Relaxed structures: Y3Ni2Si2

Films of Y3Ni2Si2 with (010) faces were cut to different thicknesses. Each has the bulk's composition, and bare surfaces. Indices refer to the conventional cell of the ordered crystal (Immm). The in-plane lattice was held at the bulk's, and all atoms relaxed.

The (010) surface of Y3Ni2Si2 (Immm), 4.1 Å film, relaxed in r2SCAN:
14
Lattice="16.7931 0 0 0 4.0515 0 0 0 15.0281" pbc="T T F"
Y 8.397 2.026 6.091
Y 4.984 0 6.224
Y 11.809 0 6.224
Si 2.236 0 7.214
Si 14.558 0 7.214
Ni 1.227 2.026 7.366
Ni 15.566 2.026 7.366
Ni 7.17 0 7.662
Ni 9.623 0 7.662
Si 6.161 2.026 7.814
Si 10.632 2.026 7.814
Y 3.412 2.026 8.804
Y 13.381 2.026 8.804
Y 0 0 8.937

The (010) surface of Y3Ni2Si2 (Immm), 4.1 Å film, relaxed in PBEsol:
14
Lattice="16.7523 0 0 0 4.0188 0 0 0 15.0281" pbc="T T F"
Y 8.376 2.009 6.164
Y 5.001 0 6.271
Y 11.751 0 6.271
Si 2.231 0 7.147
Si 14.522 0 7.147
Ni 1.214 2.009 7.31
Ni 15.539 2.009 7.31
Ni 7.162 0 7.719
Ni 9.59 0 7.719
Si 6.146 2.009 7.881
Si 10.607 2.009 7.881
Y 3.375 2.009 8.757
Y 13.378 2.009 8.757
Y 0 0 8.864

The (010) surface of Y3Ni2Si2 (Immm), 6.1 Å film, relaxed in r2SCAN:
21
Lattice="16.7931 0 0 0 4.0515 0 0 0 17.0562" pbc="T T F"
Si 2.155 0 6.471
Si 14.638 0 6.471
Ni 1.169 2.026 6.47
Ni 15.624 2.026 6.47
Y 5.121 0 6.576
Y 11.672 0 6.576
Y 8.397 2.026 6.931
Y 0 0 8.528
Ni 7.163 0 8.528
Ni 9.63 0 8.528
Y 2.879 2.026 8.528
Si 5.86 2.026 8.528
Si 10.933 2.026 8.528
Y 13.914 2.026 8.528
Y 8.397 2.026 10.125
Y 5.121 0 10.48
Y 11.672 0 10.48
Si 2.155 0 10.585
Si 14.638 0 10.585
Ni 1.169 2.026 10.586
Ni 15.624 2.026 10.586

The (010) surface of Y3Ni2Si2 (Immm), 6.1 Å film, relaxed in PBEsol:
21
Lattice="16.7523 0 0 0 4.0188 0 0 0 17.0562" pbc="T T F"
Si 2.156 0 6.509
Si 14.596 0 6.509
Ni 1.157 2.009 6.504
Ni 15.595 2.009 6.504
Y 5.112 0 6.608
Y 11.64 0 6.608
Y 8.376 2.009 6.944
Y 0 0 8.528
Ni 7.156 0 8.528
Ni 9.597 0 8.528
Y 2.9 2.009 8.528
Si 5.855 2.009 8.528
Si 10.897 2.009 8.528
Y 13.852 2.009 8.528
Y 8.376 2.009 10.112
Y 5.112 0 10.449
Y 11.64 0 10.449
Si 2.156 0 10.547
Si 14.596 0 10.547
Ni 1.157 2.009 10.553
Ni 15.595 2.009 10.553

The (010) surface of Y3Ni2Si2 (Immm), 8.1 Å film, relaxed in r2SCAN:
28
Lattice="16.7931 0 0 0 4.0515 0 0 0 19.0844" pbc="T T F"
Y 4.93 0 6.383
Y 11.863 0 6.383
Y 8.397 2.026 6.59
Si 2.104 0 6.841
Si 14.689 0 6.841
Ni 1.163 2.026 6.925
Ni 15.63 2.026 6.925
Ni 7.189 0 8.077
Ni 9.604 0 8.077
Si 5.928 2.026 8.087
Si 10.865 2.026 8.087
Y 2.959 2.026 8.819
Y 13.834 2.026 8.819
Y 0 0 8.983
Y 8.397 2.026 10.101
Y 5.437 0 10.266
Y 11.356 0 10.266
Si 2.469 0 10.997
Si 14.324 0 10.997
Ni 1.207 2.026 11.007
Ni 15.586 2.026 11.007
Ni 7.233 0 12.159
Ni 9.56 0 12.159
Si 6.292 2.026 12.243
Si 10.501 2.026 12.243
Y 0 0 12.495
Y 3.467 2.026 12.701
Y 13.326 2.026 12.701

The (010) surface of Y3Ni2Si2 (Immm), 8.1 Å film, relaxed in PBEsol:
28
Lattice="16.7523 0 0 0 4.0188 0 0 0 19.0844" pbc="T T F"
Y 4.948 0 6.434
Y 11.804 0 6.434
Y 8.376 2.009 6.651
Si 2.122 0 6.854
Si 14.631 0 6.854
Ni 1.161 2.009 6.936
Ni 15.592 2.009 6.936
Ni 7.181 0 8.136
Ni 9.572 0 8.136
Si 5.918 2.009 8.143
Si 10.834 2.009 8.143
Y 2.969 2.009 8.81
Y 13.783 2.009 8.81
Y 0 0 8.957
Y 8.376 2.009 10.128
Y 5.407 0 10.274
Y 11.345 0 10.274
Si 2.458 0 10.941
Si 14.294 0 10.941
Ni 1.196 2.009 10.948
Ni 15.557 2.009 10.948
Ni 7.216 0 12.149
Ni 9.537 0 12.149
Si 6.254 2.009 12.23
Si 10.498 2.009 12.23
Y 0 0 12.434
Y 3.428 2.009 12.65
Y 13.324 2.009 12.65

The (010) surface of Y3Ni2Si2 (Immm), 10.1 Å film, relaxed in r2SCAN:
35
Lattice="16.7931 0 0 0 4.0515 0 0 0 21.1125" pbc="T T F"
Si 2.215 0 6.47
Y 5.2 0 6.544
Y 11.593 0 6.544
Si 14.578 0 6.47
Ni 1.205 2.026 6.459
Ni 15.588 2.026 6.459
Y 8.397 2.026 7.016
Y 0 0 8.462
Y 2.946 2.026 8.474
Si 5.926 2.026 8.471
Si 10.868 2.026 8.471
Y 13.847 2.026 8.474
Ni 7.181 0 8.553
Ni 9.612 0 8.553
Si 2.217 0 10.556
Y 5.268 0 10.556
Y 11.525 0 10.556
Si 14.577 0 10.556
Ni 1.151 2.026 10.556
Y 8.397 2.026 10.556
Ni 15.642 2.026 10.556
Ni 7.181 0 12.559
Ni 9.612 0 12.559
Y 2.946 2.026 12.639
Si 5.926 2.026 12.642
Si 10.868 2.026 12.642
Y 13.847 2.026 12.639
Y 0 0 12.65
Y 8.397 2.026 14.096
Si 2.215 0 14.643
Y 5.2 0 14.568
Y 11.593 0 14.568
Si 14.578 0 14.643
Ni 1.205 2.026 14.653
Ni 15.588 2.026 14.653

The (010) surface of Y3Ni2Si2 (Immm), 10.1 Å film, relaxed in PBEsol:
35
Lattice="16.7523 0 0 0 4.0188 0 0 0 21.1125" pbc="T T F"
Si 2.197 0 6.532
Si 14.556 0 6.532
Ni 1.182 2.009 6.52
Ni 15.57 2.009 6.52
Y 5.179 0 6.613
Y 11.574 0 6.613
Y 8.376 2.009 7.063
Y 0 0 8.52
Y 2.955 2.009 8.505
Si 5.911 2.009 8.511
Si 10.841 2.009 8.511
Y 13.798 2.009 8.505
Ni 7.175 0 8.594
Ni 9.578 0 8.594
Si 2.237 0 10.556
Y 5.246 0 10.556
Y 11.506 0 10.556
Si 14.515 0 10.556
Ni 1.149 2.009 10.556
Y 8.376 2.009 10.556
Ni 15.604 2.009 10.556
Ni 7.175 0 12.519
Ni 9.578 0 12.519
Y 0 0 12.592
Y 2.955 2.009 12.607
Si 5.911 2.009 12.602
Si 10.841 2.009 12.602
Y 13.798 2.009 12.607
Y 8.376 2.009 14.05
Y 5.179 0 14.5
Y 11.574 0 14.5
Si 2.197 0 14.581
Si 14.556 0 14.581
Ni 1.182 2.009 14.593
Ni 15.57 2.009 14.593
